Computed properties of Ti3AlGe2 (P63/mmc)

Ti3AlGe2 was built from Ti3AlC2 (P63/mmc) by replacing C by Ge.

We optimised the atoms and lattice with plane-wave PBE in Quantum ESPRESSO, keeping the symmetry. We then ran r2SCAN (GPAW) on the result. For comparison we relaxed it with the machine-learned potential PET-MAD-S 1.6.

Computing times, on virtual CPUs of a shared server
Method | k-points | One run
PBE (Quantum ESPRESSO) | 11×11×2 | 2.3 min on 8 CPUs
r2SCAN (GPAW) | 11×11×2 | not given
PET-MAD-S 1.6 | n/a | under 1 s on 1 CPU
One run is the wall time to compute the 12-atom cell from scratch, at fixed geometry with those k-points, plus any analysis of its bands, orbitals and charges, which differs between methods.

A machine-learned potential finds that this structure, once disturbed, distorts and gains at least 131 meV per atom. The density of states is a broadened average over interpolated bands, and can be 20% or more from the value at the Fermi level itself.

The crystal is hexagonal (P63/mmc). Its primitive cell in extended XYZ format, in Å:
12
Lattice="3.5441 0 0 -1.772 3.0692 0 0 0 19.9126" pbc="T T T"
Ge 0 2.046 8.386
Ge 1.772 1.023 18.342
Ge 0 2.046 1.571
Ge 1.772 1.023 11.527
Al 0 0 14.934
Al 0 0 4.978
Ti 1.772 1.023 6.895
Ti 0 2.046 16.851
Ti 0 2.046 13.018
Ti 1.772 1.023 3.061
Ti 0 0 9.956
Ti 0 0 0

Formation energy (eV/atom): PBE gives −0.288, PET-MAD-S 1.6 gives −0.317
Volume per atom (Å³): PBE gives 18.05, PET-MAD-S 1.6 gives 17.65
Bulk modulus (GPa): PET-MAD-S 1.6 gives 103
Density of states within 0.4 eV of E_F (states/eV per atom): PBE gives 0.59, r2SCAN gives 0.49

It has no band gap in PBE, and the states at the Fermi level are mainly Ti d.

At 0 K, PET-MAD-S 1.6 finds it unstable, with imaginary vibration in a supercell of 48 atoms (down to 62i cm⁻¹).